Relaxed structures: Ba2CaWS6

Biaxial strain was applied to Ba2CaWS6 in the (001) plane. Positive strain is tensile. The atoms and the rest of the lattice relaxed, so that the only stress is the imposed one.

Ba2CaWS6 (I4/m), relaxed in PBE (VASP):
{"group": "I4/m", "cell": {"a": 6.991, "c": 10.354}, "sites": [["Ba", "4d", 0, 0.5, 0.25], ["Ca", "2a", 0, 0, 0], ["S", "4e", 0, 0, 0.2667], ["S", "8h", 0.17, 0.7051, 0.5], ["W", "2b", 0, 0, 0.5]]}

Ba2CaWS6 (I4/m), -1% biaxial strain in the (001) plane, relaxed in PBEsol (Quantum ESPRESSO):
{"group": "I4/m", "cell": {"a": 6.809, "c": 10.318}, "sites": [["Ba", "4d", 0, 0.5, 0.25], ["Ca", "2a", 0, 0, 0], ["S", "4e", 0, 0, 0.2658], ["S", "8h", 0.1667, 0.6984, 0.5], ["W", "2b", 0, 0, 0.5]]}

Ba2CaWS6 (I4/m), -1% biaxial strain in the (001) plane, relaxed in PBE (CP2K):
{"group": "I4/m", "cell": {"a": 6.936, "c": 10.429}, "sites": [["Ba", "4d", 0, 0.5, 0.25], ["Ca", "2a", 0, 0, 0], ["S", "4e", 0, 0, 0.2673], ["S", "8h", 0.1695, 0.7042, 0.5], ["W", "2b", 0, 0, 0.5]]}

Ba2CaWS6 (I4/m), -2% biaxial strain in the (001) plane, relaxed in PBEsol (Quantum ESPRESSO):
{"group": "I4/m", "cell": {"a": 6.741, "c": 10.397}, "sites": [["Ba", "4d", 0, 0.5, 0.25], ["Ca", "2a", 0, 0, 0], ["S", "4e", 0, 0, 0.2662], ["S", "8h", 0.1635, 0.6943, 0.5], ["W", "2b", 0, 0, 0.5]]}

Ba2CaWS6 (I4/m), -2% biaxial strain in the (001) plane, relaxed in PBE (CP2K):
{"group": "I4/m", "cell": {"a": 6.866, "c": 10.513}, "sites": [["Ba", "4d", 0, 0.5, 0.25], ["Ca", "2a", 0, 0, 0], ["S", "4e", 0, 0, 0.2676], ["S", "8h", 0.1664, 0.7003, 0.5], ["W", "2b", 0, 0, 0.5]]}

Ba2CaWS6 (I4/m), -3% biaxial strain in the (001) plane, relaxed in PBEsol (Quantum ESPRESSO):
{"group": "I4/m", "cell": {"a": 6.672, "c": 10.476}, "sites": [["Ba", "4d", 0, 0.5, 0.25], ["Ca", "2a", 0, 0, 0], ["S", "4e", 0, 0, 0.2667], ["S", "8h", 0.1603, 0.6901, 0.5], ["W", "2b", 0, 0, 0.5]]}

Ba2CaWS6 (I4/m), -3% biaxial strain in the (001) plane, relaxed in PBE (VASP):
{"group": "I4/m", "cell": {"a": 6.781, "c": 10.596}, "sites": [["Ba", "4d", 0, 0.5, 0.25], ["Ca", "2a", 0, 0, 0], ["S", "4e", 0, 0, 0.2677], ["S", "8h", 0.1613, 0.6937, 0.5], ["W", "2b", 0, 0, 0.5]]}

Ba2CaWS6 (I4/m), -3% biaxial strain in the (001) plane, other dimensions held, relaxed in PBEsol (Quantum ESPRESSO):
{"group": "I4/m", "cell": {"a": 6.672, "c": 10.24}, "sites": [["Ba", "4d", 0, 0.5, 0.25], ["Ca", "2a", 0, 0, 0], ["S", "4e", 0, 0, 0.2645], ["S", "8h", 0.1641, 0.6926, 0.5], ["W", "2b", 0, 0, 0.5]]}

Ba2CaWS6 (I4/m), -3% biaxial strain in the (001) plane, other dimensions held, relaxed in PBE (CP2K):
{"group": "I4/m", "cell": {"a": 6.796, "c": 10.353}, "sites": [["Ba", "4d", 0, 0.5, 0.25], ["Ca", "2a", 0, 0, 0], ["S", "4e", 0, 0, 0.2659], ["S", "8h", 0.1671, 0.6986, 0.5], ["W", "2b", 0, 0, 0.5]]}
